Relaxed structures: In2Bi

In In2Bi, every Bi atom was replaced by As, Sn or Sb. Each began in the structure of In2Bi, and the atoms and the lattice relaxed within its symmetry.

In2Bi (P63/mmc), relaxed in r2SCAN (our DFT code) (doubtful: the k-mesh, or the interpolation on it, may be too coarse):
{"group": "P6_3/mmc", "cell": {"a": 5.475, "c": 6.687}, "sites": [["Bi", "2d", "1/3", "2/3", 0.75], ["In", "2a", 0, 0, 0], ["In", "2c", "1/3", "2/3", 0.25]]}

In2Bi (P63/mmc), relaxed in r2SCAN+SOC (our DFT code):
{"group": "P6_3/mmc", "cell": {"a": 5.523, "c": 6.644}, "sites": [["Bi", "2d", "1/3", "2/3", 0.75], ["In", "2a", 0, 0, 0], ["In", "2c", "1/3", "2/3", 0.25]]}

In2Bi (P63/mmc), relaxed in TM (VASP):
{"group": "P6_3/mmc", "cell": {"a": 5.377, "c": 6.542}, "sites": [["Bi", "2d", "1/3", "2/3", 0.75], ["In", "2a", 0, 0, 0], ["In", "2c", "1/3", "2/3", 0.25]]}

In2Bi (P63/mmc), relaxed in HISS+SOC (our DFT code):
{"group": "P6_3/mmc", "cell": {"a": 5.563, "c": 6.512}, "sites": [["Bi", "2d", "1/3", "2/3", 0.75], ["In", "2a", 0, 0, 0], ["In", "2c", "1/3", "2/3", 0.25]]}

In2Bi (P63/mmc), relaxed in HSE06 (our DFT code):
{"group": "P6_3/mmc", "cell": {"a": 5.525, "c": 6.551}, "sites": [["Bi", "2d", "1/3", "2/3", 0.75], ["In", "2a", 0, 0, 0], ["In", "2c", "1/3", "2/3", 0.25]]}

In2As (P63/mmc), unstable to distortion according to a learned potential, relaxed in r2SCAN (our DFT code):
{"group": "P6_3/mmc", "cell": {"a": 5.137, "c": 6.264}, "sites": [["As", "2d", "1/3", "2/3", 0.75], ["In", "2a", 0, 0, 0], ["In", "2c", "1/3", "2/3", 0.25]]}

In2As (P63/mmc), unstable to distortion according to a learned potential, relaxed in PBEsol (our DFT code):
{"group": "P6_3/mmc", "cell": {"a": 5.075, "c": 6.208}, "sites": [["As", "2d", "1/3", "2/3", 0.75], ["In", "2a", 0, 0, 0], ["In", "2c", "1/3", "2/3", 0.25]]}

In2As (P63/mmc), unstable to distortion according to a learned potential, relaxed in r2SCAN+SOC (our DFT code):
{"group": "P6_3/mmc", "cell": {"a": 5.136, "c": 6.253}, "sites": [["As", "2d", "1/3", "2/3", 0.75], ["In", "2a", 0, 0, 0], ["In", "2c", "1/3", "2/3", 0.25]]}

In2As (P63/mmc), unstable to distortion according to a learned potential, relaxed in TM (VASP):
{"group": "P6_3/mmc", "cell": {"a": 5.057, "c": 6.16}, "sites": [["As", "2d", "1/3", "2/3", 0.75], ["In", "2a", 0, 0, 0], ["In", "2c", "1/3", "2/3", 0.25]]}

In2As (P63/mmc), unstable to distortion according to a learned potential, relaxed in HSE06 (our DFT code):
{"group": "P6_3/mmc", "cell": {"a": 5.188, "c": 6.157}, "sites": [["As", "2d", "1/3", "2/3", 0.75], ["In", "2a", 0, 0, 0], ["In", "2c", "1/3", "2/3", 0.25]]}

In2Sn (P63/mmc), relaxed in r2SCAN (our DFT code) (doubtful: the k-mesh, or the interpolation on it, may be too coarse):
{"group": "P6_3/mmc", "cell": {"a": 5.466, "c": 6.244}, "sites": [["In", "2a", 0, 0, 0], ["In", "2c", "1/3", "2/3", 0.25], ["Sn", "2d", "1/3", "2/3", 0.75]]}

In2Sn (P63/mmc), relaxed in PBEsol (our DFT code):
{"group": "P6_3/mmc", "cell": {"a": 5.4, "c": 6.197}, "sites": [["In", "2a", 0, 0, 0], ["In", "2c", "1/3", "2/3", 0.25], ["Sn", "2d", "1/3", "2/3", 0.75]]}

In2Sn (P63/mmc), relaxed in r2SCAN+SOC (our DFT code):
{"group": "P6_3/mmc", "cell": {"a": 5.466, "c": 6.239}, "sites": [["In", "2a", 0, 0, 0], ["In", "2c", "1/3", "2/3", 0.25], ["Sn", "2d", "1/3", "2/3", 0.75]]}

In2Sn (P63/mmc), relaxed in TM (VASP):
{"group": "P6_3/mmc", "cell": {"a": 5.353, "c": 6.152}, "sites": [["In", "2a", 0, 0, 0], ["In", "2c", "1/3", "2/3", 0.25], ["Sn", "2d", "1/3", "2/3", 0.75]]}

In2Sb (P63/mmc), relaxed in PBEsol (our DFT code):
{"group": "P6_3/mmc", "cell": {"a": 5.303, "c": 6.464}, "sites": [["In", "2a", 0, 0, 0], ["In", "2c", "1/3", "2/3", 0.25], ["Sb", "2d", "1/3", "2/3", 0.75]]}

In2Sb (P63/mmc), relaxed in r2SCAN+SOC (our DFT code):
{"group": "P6_3/mmc", "cell": {"a": 5.377, "c": 6.524}, "sites": [["In", "2a", 0, 0, 0], ["In", "2c", "1/3", "2/3", 0.25], ["Sb", "2d", "1/3", "2/3", 0.75]]}

In2Sb (P63/mmc), relaxed in TM (VASP):
{"group": "P6_3/mmc", "cell": {"a": 5.278, "c": 6.403}, "sites": [["In", "2a", 0, 0, 0], ["In", "2c", "1/3", "2/3", 0.25], ["Sb", "2d", "1/3", "2/3", 0.75]]}

In2Sb (P63/mmc), relaxed in HISS+SOC (our DFT code):
{"group": "P6_3/mmc", "cell": {"a": 5.413, "c": 6.32}, "sites": [["In", "2a", 0, 0, 0], ["In", "2c", "1/3", "2/3", 0.25], ["Sb", "2d", "1/3", "2/3", 0.75]]}

In2Sb (P63/mmc), relaxed in HSE06 (our DFT code):
{"group": "P6_3/mmc", "cell": {"a": 5.427, "c": 6.369}, "sites": [["In", "2a", 0, 0, 0], ["In", "2c", "1/3", "2/3", 0.25], ["Sb", "2d", "1/3", "2/3", 0.75]]}

In2Sb (P63/mmc), held on the lattice of In2Bi, relaxed in r2SCAN (our DFT code):
{"group": "P6_3/mmc", "cell": {"a": 5.475, "c": 6.687}, "sites": [["In", "2a", 0, 0, 0], ["In", "2c", "1/3", "2/3", 0.25], ["Sb", "2d", "1/3", "2/3", 0.75]]}

In2Sb (P63/mmc), held on the lattice of In2Bi, relaxed in PBEsol (our DFT code):
{"group": "P6_3/mmc", "cell": {"a": 5.402, "c": 6.604}, "sites": [["In", "2a", 0, 0, 0], ["In", "2c", "1/3", "2/3", 0.25], ["Sb", "2d", "1/3", "2/3", 0.75]]}

In2Sb (P63/mmc), held on the lattice of In2Bi, relaxed in r2SCAN+SOC (our DFT code):
{"group": "P6_3/mmc", "cell": {"a": 5.523, "c": 6.645}, "sites": [["In", "2a", 0, 0, 0], ["In", "2c", "1/3", "2/3", 0.25], ["Sb", "2d", "1/3", "2/3", 0.75]]}

In2Sb (P63/mmc), held on the lattice of In2Bi, relaxed in TM (VASP):
{"group": "P6_3/mmc", "cell": {"a": 5.377, "c": 6.542}, "sites": [["In", "2a", 0, 0, 0], ["In", "2c", "1/3", "2/3", 0.25], ["Sb", "2d", "1/3", "2/3", 0.75]]}

In2Sb (P63/mmc), held on the lattice of In2Bi, relaxed in HSE06 (our DFT code):
{"group": "P6_3/mmc", "cell": {"a": 5.525, "c": 6.551}, "sites": [["In", "2a", 0, 0, 0], ["In", "2c", "1/3", "2/3", 0.25], ["Sb", "2d", "1/3", "2/3", 0.75]]}
